Computed properties of BiVTe4 (P-6m2)

The starting structure is that of MoTe2 (P6_3/mmc), with Mo replaced by equal parts of Bi and V in one ordered arrangement.

Method
GPAW relaxed the cell in PBE+D3(BJ), with GPAW's PBE PAW data sets, plane waves to 500 eV, Gaussian smearing of 0.1 eV, D3(BJ) dispersion. That geometry also served for r2SCAN+rVV10 (VASP).

Computing times, on virtual CPUs of a shared server
Method | k-points | One run
PBE+D3(BJ) (GPAW) | 13×13×3 | 2.7 min on 8 CPUs
r2SCAN+rVV10 (VASP) | 13×13×3 | not given
One run is the wall time to compute the 6-atom cell from scratch, at fixed geometry with those k-points, plus any analysis of its bands, orbitals and charges, which differs between methods.

A machine-learned potential finds that this structure, once disturbed, distorts and gains at least 53 meV per atom. The density of states is a broadened average over interpolated bands, and can be 20% or more from the value at the Fermi level itself. The spins were started parallel, and another order may lie lower.

Structure
The crystal is hexagonal (P-6m2). Its primitive cell in extended XYZ format, in Å:
6
Lattice="3.6115 0 0 -1.8057 3.1276 0 0 0 14.2585" pbc="T T T"
V 0 2.085 7.129
Te 0 0 5.417
Te 0 2.085 11.897
Te 0 2.085 2.362
Te 0 0 8.841
Bi 0 0 0

Properties
Property | PBE+D3(BJ) | r2SCAN+rVV10
Formation energy (eV/atom) | −0.073 | n/a
Spin moment per atom (μB) | 0.14 | 0.19
Volume per atom (Å³) | 26.84 | n/a
Density of states at E_F (states/eV per atom) | 0.58 | 0.47

It has no band gap in PBE+D3(BJ), and the states at the Fermi level are mainly V d and Te p.